Relaxed structures: PbSn3O8

In PbSn3O8, every O atom was replaced by S or Se. Each began in the structure of PbSn3O8, and the atoms and the lattice relaxed within its symmetry.

PbSn3Se8 (Cmmm), unstable to distortion according to a learned potential, relaxed in PBEsol (VASP):
{"group": "Cmmm", "cell": {"a": 9.091, "b": 9.176, "c": 8.106}, "sites": [["Pb", "2b", 0, 0.5, 0], ["Se", "4i", 0, 0.1882, 0], ["Se", "4j", 0, 0.1956, 0.5], ["Se", "8o", 0.1991, 0.5, 0.259], ["Sn", "2c", 0, 0.5, 0.5], ["Sn", "4k", 0, 0, 0.2525]]}
